Relaxed structures: Sb4SeSTe4

In Sb4SeSTe4, one Te atom in 12 (site 1 of 4) was replaced by As, I or Bi. All runs used one cell of 30 atoms, in which the atoms and the lattice relaxed.

Sb4SeSTe4 (P1), relaxed in r2SCAN:
30
Lattice="-7.3417 4.2029 0.0242 7.3404 8.4034 -0.0318 2.491 -4.1959 -10.6327" pbc="T T T"
Te 0.633 -1.044 -10.568
Te 0.633 3.158 -10.57
Te 7.974 3.157 -10.597
Sb 6.651 5.227 -8.759
Sb -0.69 1.026 -8.73
Sb -0.691 5.228 -8.732
Sb 3.235 -1.043 -8.369
Sb 3.234 3.159 -8.371
Sb 3.234 7.361 -8.374
S -1.837 3.173 -7.288
S 5.504 3.173 -7.314
S 5.504 7.375 -7.317
Te 1.963 1.058 -6.776
Te 1.963 5.26 -6.778
Te 1.962 9.462 -6.781
Te 0.56 -1.045 -3.817
Te 0.56 3.157 -3.82
Te 0.559 7.359 -3.822
Se -3.037 1.055 -3.477
Se -3.038 5.257 -3.479
Se 4.303 5.256 -3.506
Sb -0.703 1.051 -2.222
Sb -0.704 5.253 -2.225
Sb -0.704 9.455 -2.227
Sb -4.192 3.152 -1.86
Sb 3.149 3.152 -1.887
Sb 3.149 7.354 -1.89
Te -5.503 5.257 0.002
Te 1.838 5.256 -0.025
Te 1.838 9.458 -0.028

Sb4SeSTe4 (P1), relaxed in PBE:
30
Lattice="-7.3295 4.2228 -0.0063 7.3392 8.4624 0.0039 2.4374 -4.2246 -10.7175" pbc="T T T"
Te 0.605 -1.057 -10.66
Te 0.608 3.171 -10.66
Te 7.941 3.177 -10.655
Sb -0.714 1.051 -8.78
Sb -0.711 5.279 -8.781
Sb 6.622 5.285 -8.776
Sb 3.171 -1.055 -8.5
Sb 3.174 3.173 -8.501
Sb 3.177 7.402 -8.502
S -1.864 3.176 -7.382
S 5.469 3.181 -7.377
S 5.472 7.41 -7.377
Te 1.875 1.061 -6.864
Te 1.878 5.29 -6.865
Te 1.881 9.518 -6.866
Te 0.587 -1.056 -3.812
Te 0.59 3.172 -3.813
Te 0.593 7.4 -3.814
Se -3.045 1.054 -3.504
Se -3.042 5.282 -3.504
Se 4.291 5.288 -3.499
Sb -0.689 1.059 -2.17
Sb -0.686 5.287 -2.171
Sb -0.682 9.516 -2.171
Sb -4.202 3.17 -1.919
Sb 3.13 3.176 -1.913
Sb 3.134 7.404 -1.914
Te -5.509 5.285 -0.019
Te 1.824 5.291 -0.013
Te 1.827 9.519 -0.014

As substituting for Te (site 1 of 4) in Sb4SeSTe4 (P1), 1 in 12, relaxed in r2SCAN:
30
Lattice="-7.2965 4.1587 -0.0433 7.3304 8.3755 0.0375 2.3701 -4.1682 -10.4367" pbc="T T T"
Te -3.09 1.048 -10.44
Te 7.86 3.125 -10.386
Te 4.205 5.239 -10.412
Te 0.587 3.136 -10.302
Sb -0.679 5.203 -8.696
Sb -0.764 1.151 -8.639
Sb 6.369 5.251 -8.373
Sb 3.131 -1.043 -8.084
Sb 3.119 3.179 -8.144
Sb 3.082 7.309 -8.117
S -1.911 3.082 -7.115
S 5.351 3.338 -6.996
S 5.296 7.185 -7.005
Te 1.746 5.218 -6.58
Te 1.899 1.093 -6.508
Te 1.883 9.413 -6.5
Te 0.545 -1.054 -3.852
Te 0.602 7.279 -3.835
As 0.682 3.122 -3.682
Se -2.964 5.109 -3.589
Se -2.915 1.108 -3.519
Se 4.24 5.224 -3.525
Sb -0.565 1.15 -2.299
Sb -0.619 5.084 -2.31
Sb -0.737 9.412 -2.298
Sb 2.948 3.138 -2.024
Sb -4.044 3.121 -1.936
Sb 3.156 7.328 -1.828
Te 1.836 5.23 -0.06
Te -1.817 3.144 -0.019

As substituting for Te (site 1 of 4) in Sb4SeSTe4 (P1), 1 in 12, relaxed in PBE:
30
Lattice="-7.302 4.1835 -0.0571 7.3271 8.4101 0.0315 2.3635 -4.1732 -10.4336" pbc="T T T"
Te -3.123 1.068 -10.454
Te 0.552 -1.014 -10.432
Te 7.868 3.159 -10.374
Te 4.18 5.278 -10.435
Te 0.571 3.166 -10.324
Sb -0.765 1.147 -8.586
Sb -0.705 5.257 -8.643
Sb 6.426 5.277 -8.397
Sb 3.089 3.202 -8.217
Sb 3.08 7.353 -8.174
Sb 3.105 -1.024 -8.14
S -1.929 3.137 -7.116
S 5.364 3.321 -7.035
S 5.329 7.281 -7.036
Te 1.743 5.26 -6.574
Te 1.828 1.12 -6.525
Te 1.819 9.474 -6.538
Te 0.586 -1.056 -3.83
Te 0.625 7.313 -3.843
As 0.678 3.134 -3.708
Se -3.002 5.165 -3.598
Se -2.956 1.091 -3.539
Se 4.25 5.245 -3.529
Sb -0.572 1.164 -2.271
Sb -0.611 5.112 -2.284
Sb -0.716 9.451 -2.24
Sb -4.098 3.139 -1.954
Sb 2.97 3.133 -2.036
Sb 3.155 7.356 -1.886
Te 1.819 5.255 -0.038

I substituting for Te (site 1 of 4) in Sb4SeSTe4 (P1), 1 in 12, relaxed in r2SCAN:
30
Lattice="-7.4149 4.2445 0.0687 7.4659 8.5759 -0.0742 2.5729 -4.2593 -10.6229" pbc="T T T"
Te 4.495 1.06 -10.622
Te 0.716 -1.057 -10.452
Sb 7.004 5.461 -8.807
Sb -0.531 0.909 -8.661
Sb -0.909 5.325 -8.456
Sb 3.462 7.498 -8.455
Sb 3.3 -1.008 -8.415
Sb 3.331 3.285 -8.374
S 5.825 7.569 -7.384
S 5.548 3.043 -7.251
S -1.894 3.443 -7.136
Te 1.944 1.043 -6.865
Te 2.347 5.436 -6.77
Te 2.121 9.642 -6.849
I 0.559 3.212 -4.006
Te 0.59 7.489 -3.766
Te 0.609 -1.061 -3.729
Se 4.449 5.422 -3.493
Se -3.108 0.907 -3.443
Se -3.063 5.391 -3.441
Sb -0.794 5.47 -2.164
Sb -0.84 0.866 -2.055
Sb -0.657 9.58 -2.126
Sb 3.227 7.456 -2.026
Sb -4.425 3.178 -1.855
Sb 3.232 3.175 -1.9
Te -5.528 5.331 -0.071
Te -1.829 7.415 -0.127
Te 5.66 7.563 -0.079
Te 1.941 9.631 -0.026

I substituting for Te (site 1 of 4) in Sb4SeSTe4 (P1), 1 in 12, relaxed in PBE:
30
Lattice="-7.3983 4.2584 0.0599 7.437 8.5829 -0.0743 2.5602 -4.2613 -10.7528" pbc="T T T"
Te 0.719 -1.049 -10.602
Sb 6.923 5.484 -8.88
Sb -0.566 0.976 -8.778
Sb 3.362 7.512 -8.658
Sb 3.32 -1.012 -8.598
Sb -0.748 5.362 -8.612
Sb 3.345 3.228 -8.55
S 5.752 7.553 -7.516
S 5.612 3.085 -7.389
S -1.781 3.392 -7.343
Te 1.97 1.071 -6.982
Te 2.129 5.406 -6.97
Te 2.063 9.662 -7
I 0.597 3.2 -3.952
Te 0.587 7.494 -3.777
Te 0.578 -1.06 -3.745
Se 4.365 5.377 -3.504
Se -3.114 0.992 -3.429
Se -3.08 5.358 -3.431
Sb -0.759 5.468 -2.098
Sb -0.669 9.627 -2.122
Sb -0.8 0.894 -2.009
Sb 3.142 7.48 -2.017
Sb -4.334 3.191 -1.898
Sb 3.216 3.219 -1.911
Te -1.816 7.441 -0.069
Te 5.616 7.545 -0.062
Te 1.879 5.344 -0.033
Te -5.537 5.351 -0.021
Te 1.891 9.631 -0.047

Bi substituting for Te (site 1 of 4) in Sb4SeSTe4 (P1), 1 in 12, relaxed in r2SCAN:
30
Lattice="-7.3454 4.1817 -0.0079 7.3953 8.4493 0.006 2.4298 -4.2006 -10.4808" pbc="T T T"
Te -3.06 1.054 -10.425
Te 7.95 3.143 -10.405
Te 0.649 3.157 -10.288
Sb -0.721 1.124 -8.661
Sb -0.616 5.24 -8.705
Sb 6.486 5.301 -8.402
Sb 3.211 3.197 -8.203
Sb 3.192 7.408 -8.207
Sb 3.245 -1.068 -8.147
S -1.873 3.058 -7.12
S 5.458 3.41 -7.052
S 5.404 7.267 -7.074
Te 1.844 5.292 -6.651
Te 1.987 1.105 -6.573
Te 1.963 9.497 -6.586
Bi 0.681 3.135 -4.025
Te 0.465 -1.134 -3.819
Te 0.617 7.383 -3.779
Se -3.015 1.085 -3.452
Se 4.284 5.217 -3.526
Se -2.991 5.282 -3.541
Sb -0.641 1.043 -2.321
Sb -0.643 5.229 -2.289
Sb -0.741 9.459 -2.224
Sb 3.098 3.154 -2.13
Sb -4.087 3.104 -1.813
Sb 3.141 7.359 -1.778
Te -1.828 3.176 -0.008
Te 1.856 5.281 -0.021
Te 1.877 9.497 -0.013

Bi substituting for Te (site 1 of 4) in Sb4SeSTe4 (P1), 1 in 12, relaxed in PBE:
30
Lattice="-7.3505 4.2115 -0.0295 7.3784 8.4709 -0.0052 2.421 -4.1946 -10.4962" pbc="T T T"
Te 0.602 -1.01 -10.493
Te -3.099 1.086 -10.488
Te 4.249 1.098 -10.505
Te 7.946 3.182 -10.425
Te 0.624 3.202 -10.344
Sb -0.658 5.308 -8.684
Sb -0.728 1.124 -8.643
Sb 6.532 5.328 -8.467
Sb 3.169 3.225 -8.296
Sb 3.173 7.449 -8.281
Sb 3.21 -1.046 -8.216
S -1.891 3.125 -7.158
S 5.461 3.386 -7.123
S 5.426 7.368 -7.135
Te 1.828 5.334 -6.667
Te 1.894 1.128 -6.617
Te 1.889 9.555 -6.641
Bi 0.674 3.159 -4.04
Te 0.535 -1.125 -3.793
Te 0.622 7.407 -3.804
Se -3.044 1.051 -3.484
Se -3.032 5.299 -3.547
Se 4.287 5.253 -3.524
Sb -0.645 1.063 -2.289
Sb -0.656 5.253 -2.264
Sb -0.72 9.502 -2.184
Sb 3.078 3.17 -2.092
Sb -4.136 3.141 -1.859
Sb 3.142 7.385 -1.863
Te 1.847 9.528 -0.03
